Relaxed structures: ZrICl

Sheets with different numbers of (100) layers were taken from layered ZrICl, stacked as in the bulk. Indices refer to the conventional cell of the ordered crystal (C2/m). Each sheet stands free in vacuum, and its atoms and in-plane lattice relaxed.

A sheet of ZrICl (C2/m), 1 layer, relaxed in HSE06+D3 (VASP):
6
Lattice="6.3803 0 0 0 3.5521 0 0 0 17.5182" pbc="T T F"
I 1.563 1.776 6.545
Cl 4.788 0 7.4
Zr 0.811 0 8.721
Zr 3.366 1.776 8.798
Cl 5.77 1.776 10.118
I 2.615 0 10.974

A sheet of ZrICl (C2/m), 1 layer, relaxed in rVV10 (our DFT code):
6
Lattice="6.4349 0 0 0 3.6053 0 0 0 17.5182" pbc="T T F"
I 1.579 1.803 6.499
Cl 4.829 0 7.364
Zr 0.806 0 8.716
Zr 3.407 1.803 8.803
Cl 5.819 1.803 10.154
I 2.634 0 11.019

A sheet of ZrICl (C2/m), 1 layer, relaxed in r2SCAN+D3(BJ) (our DFT code):
6
Lattice="6.3864 0 0 0 3.578 0 0 0 17.5182" pbc="T T F"
I 1.562 1.789 6.531
Cl 4.791 0 7.393
Zr 0.806 0 8.718
Zr 3.375 1.789 8.8
Cl 5.777 1.789 10.125
I 2.619 0 10.987

A sheet of ZrICl (C2/m), 2 layers, relaxed in HSE06+D3 (VASP):
12
Lattice="6.3823 0 0 0 3.55 0 0 0 24.5948" pbc="T T F"
I 1.557 1.775 6.431
Cl 4.782 0 7.288
Zr 0.805 0 8.606
Zr 3.359 1.775 8.684
Cl 5.765 1.775 10
I 2.607 0 10.856
I 5.75 0 13.738
Cl 2.593 1.775 14.594
Zr 4.998 1.775 15.911
Zr 1.17 0 15.989
Cl 3.575 0 17.307
I 0.418 1.775 18.164

A sheet of ZrICl (C2/m), 2 layers, relaxed in rVV10 (our DFT code):
12
Lattice="6.4411 0 0 0 3.6051 0 0 0 24.5948" pbc="T T F"
I 1.568 1.803 6.489
Cl 4.819 0 7.357
Zr 0.794 0 8.704
Zr 3.395 1.803 8.794
Cl 5.811 1.803 10.139
I 2.621 0 11.009
I 5.814 0 13.586
Cl 2.623 1.803 14.456
Zr 5.039 1.803 15.801
Zr 1.2 0 15.89
Cl 3.615 0 17.238
I 0.426 1.803 18.105

A sheet of ZrICl (C2/m), 2 layers, relaxed in r2SCAN+D3(BJ) (our DFT code):
12
Lattice="6.3889 0 0 0 3.5755 0 0 0 24.5948" pbc="T T F"
I 1.552 1.788 6.514
Cl 4.78 0 7.377
Zr 0.794 0 8.699
Zr 3.364 1.788 8.782
Cl 5.767 1.788 10.103
I 2.605 0 10.965
I 5.762 0 13.63
Cl 2.6 1.788 14.492
Zr 5.003 1.788 15.813
Zr 1.183 0 15.896
Cl 3.586 0 17.218
I 0.426 1.788 18.081
